Zr2TiHfN4 (I4/mmm)

Zr2TiHfN4 was derived from Zr2TiNbN4 (I4/mmm; itself made from ZrN by substitution) by replacing Nb by Hf.

PBEsol: plane-wave DFT (our DFT code), gave the structure
HSE06: hybrid DFT (our DFT code), at the PBEsol geometry
SevenNet-0: machine-learned potential, relaxed for itself
r2SCAN: meta-GGA DFT (VASP), relaxed for itself

Computing times, on virtual CPUs of a shared AMD EPYC server
Method | k-points | One run
PBEsol (our DFT code) | 11×11×11 | 45 s on 1 CPU
r2SCAN (VASP) | 11×11×11 | not given
mBEEF (VASP) | 11×11×11 | not given
HSE06 (our DFT code) | 9×9×9 | 33 s on 8 CPUs
HSE06 (VASP) | 10×10×10 | not given
SevenNet-0 | n/a | under 1 s on 1 CPU
One run is the wall time to compute the 8-atom cell from scratch, at fixed geometry with those k-points, plus any analysis of its bands, orbitals and charges, which differs between methods. HSE06 (VASP) takes its exact exchange from every second k-point along each axis.

HSE06 tends to make a metal's bands too wide and its moments too large, so a GGA is often nearer to measurement. The density of states is a broadened average over interpolated bands, and can be 20% or more from the value at the Fermi level itself.

The crystal is tetragonal (I4/mmm). Its primitive cell in extended XYZ format, in Å:
8
Lattice="-2.2368 2.2368 4.4646 2.2368 -2.2368 4.4646 2.2368 2.2368 -4.4646" pbc="T T T"
N 0 0 2.222
N 2.237 0 0
N 0 0 6.707
N 0 2.237 0
Ti 0 0 0
Zr 0 2.237 2.232
Zr 2.237 0 2.232
Hf 0 0 4.465

Property | PBEsol | HSE06 | SevenNet-0 | r2SCAN
Formation energy (eV/atom) | −1.875 | n/a | −1.728 | −1.950
Volume per atom (Å³) | 11.17 | n/a | 11.59 | 11.40
Bulk modulus (GPa) | 275 | n/a | 275 | n/a
Density of states at E_F (states/eV per atom) | 0.36 | 0.29 | n/a | 0.35
Shear modulus (GPa) | 168 | n/a | 101 | n/a
Debye temperature from elasticity (K) | 651 | n/a | 515 | n/a
Highest phonon at Γ (cm⁻¹) | 559 | n/a | 457 | n/a

It has no band gap in PBEsol, and the states at the Fermi level are mainly Ti d and Zr d. It has none in HSE06 either.

At 0 K, PBEsol finds no imaginary vibration at the zone centre.